Tetragonal TiVNi from first principles

This crystal was derived from TiNbNi (I4mm) by replacing Nb by V.

Structure relaxed by r2SCAN in our DFT code. Relaxed separately: PBEsol (our DFT code).

Computing times, on virtual CPUs of a shared AMD EPYC server
Method | k-points | One run
r2SCAN (our DFT code) | 14×14×14 | 45 s on 1 CPU
PBEsol (our DFT code) | 14×14×14 | 41 s on 1 CPU
r2SCAN+rVV10 (our DFT code) | 14×14×14 | 28 s on 1 CPU
HSE06 (our DFT code) | 11×11×11 | 66 s on 4 CPUs
RPA@r2SCAN (VASP) | n/a | not given
One run is the wall time to compute the 3-atom cell from scratch, at fixed geometry with those k-points, plus any analysis of its bands, orbitals and charges, which differs between methods. The RPA's time for a cell covers about twenty starts of its program, on the primitive cell and several k-meshes, which count as one run.

The properties listed below are for a state with no moment on Ni. The plasma energy is the unscreened one, from the bands' slopes on the Fermi surface, which was sampled on a fine grid of its own, and not on the k-mesh. It is not the plasmon's energy, which is shifted by transitions between bands. Among metals that have been measured, Drude fits to optical data mostly come within 10% of such values for simple and noble metals. They are up to about 40% lower for transition metals and their compounds, and lower still for strongly correlated ones. The mean over directions is a root mean square. The product ρλ of resistivity and mean free path follows from the Fermi surface alone, which was sampled on a fine grid of its own, and not on the k-mesh. It assumes one mean free path λ for all electrons, and gives neither ρ nor λ by itself. The smaller it is, the less resistivity a thin film's or wire's surfaces add. As a guide to real films it is rough: among metals that have been measured, fits to resistivity against thickness match it for some, and are larger for most, at times tenfold. The mean over directions is a harmonic one.

The crystal is tetragonal (I4mm). Its primitive cell in extended XYZ format, in Å:
3
Lattice="-2.695 0 0 0 2.695 0 1.3475 -1.3475 -5.5033" pbc="T T T"
Ti 0 0 -0.16
Ni 0 0 -3.81
V -1.347 1.347 -2.167

Method | Formation energy (eV/atom) | Volume per atom (Å³) | Drude plasma energy (mean over directions), in eV | Resistivity times mean free path, ρλ (mean over directions), in 10⁻¹⁶ Ω m²
r2SCAN | −0.137 | 13.32 | 4.21 | 8.9
PBEsol | −0.155 | 13.05 | 4.38 | 8.0

It has no band gap in r2SCAN, and the states at the Fermi level are mainly V d and Ti d. It has none in HSE06 either. The machine-learned potential SevenNet-0 has no result, as it relaxes the crystal to another structure.

At 0 K, PBEsol finds an imaginary vibration in a supercell of 375 atoms, which may only come from too few k-points. The RPA's numerical error is about 5 meV per atom in a crystal with a clear gap and 15 in one without, or at times three times that, so it doesn't resolve smaller differences. Its formation energies count from magnetic elements whose own energies can be 0.1 to 0.2 eV per atom off. In RPA@r2SCAN (VASP), at the r2SCAN geometry, this crystal's formation energy from the elements is −0.126 eV/atom.